Relaxed structures: SnGe2SeTe2

One point defect at a time was put into SnGe2SeTe2: Ge vacancy (6-fold site); Ge vacancy (3-fold site); Sn vacancy. The perfect cell has 24 atoms. Its lattice was held, and the atoms relaxed.

A neutral Ge vacancy (6-fold site) in SnGe2SeTe2 (P3m1), 24-atom cell, relaxed in PBE (GPAW):
{"group": "P3m1", "cell": {"a": 8.463, "c": 10.906}, "sites": [["Ge", "1b", "1/3", "2/3", 0.3741], ["Ge", "3d", 0.0061, 0.503, 0.652], ["Ge", "3d", 0.3392, 0.1696, 0.321], ["Se", "1b", "1/3", "2/3", 0.8381], ["Se", "3d", 0.3373, 0.1687, 0.8447], ["Sn", "1c", "2/3", "1/3", 0.991], ["Sn", "3d", 0.1662, 0.3324, 0.974], ["Te", "1a", 0, 0, 0.1882], ["Te", "1c", "2/3", "1/3", 0.5204], ["Te", "3d", 0.0052, 0.5026, 0.191], ["Te", "3d", 0.1663, 0.3326, 0.5214]]}

A neutral Ge vacancy (3-fold site) in SnGe2SeTe2 (P3m1), 24-atom cell, relaxed in PBE (GPAW):
{"group": "P3m1", "cell": {"a": 8.463, "c": 10.906}, "sites": [["Ge", "1c", "2/3", "1/3", 0.6636], ["Ge", "3d", 0.0091, 0.5046, 0.3185], ["Ge", "3d", 0.1663, 0.3325, 0.6578], ["Se", "1a", 0, 0, 0.8391], ["Se", "3d", 0.0026, 0.5013, 0.8471], ["Sn", "1b", "1/3", "2/3", 0.0096], ["Sn", "3d", 0.3332, 0.1666, 0.9756], ["Te", "1b", "1/3", "2/3", 0.5211], ["Te", "1c", "2/3", "1/3", 0.1906], ["Te", "3d", 0.1636, 0.3272, 0.188], ["Te", "3d", 0.3335, 0.1667, 0.5233]]}

A neutral Sn vacancy in SnGe2SeTe2 (P3m1), 24-atom cell, relaxed in PBE (GPAW):
{"group": "P3m1", "cell": {"a": 8.463, "c": 10.906}, "sites": [["Ge", "1b", "1/3", "2/3", 0.6954], ["Ge", "1c", "2/3", "1/3", 0.3389], ["Ge", "3d", 0.165, 0.3299, 0.3264], ["Ge", "3d", 0.339, 0.1695, 0.6552], ["Se", "1c", "2/3", "1/3", 0.8402], ["Se", "3d", 0.1748, 0.3497, 0.8375], ["Sn", "3d", 0.0066, 0.5033, 0.9723], ["Te", "1a", 0, 0, 0.5213], ["Te", "1b", "1/3", "2/3", 0.1905], ["Te", "3d", 0.3327, 0.1663, 0.1926], ["Te", "3d", 0.5, 0, 0.5234]]}
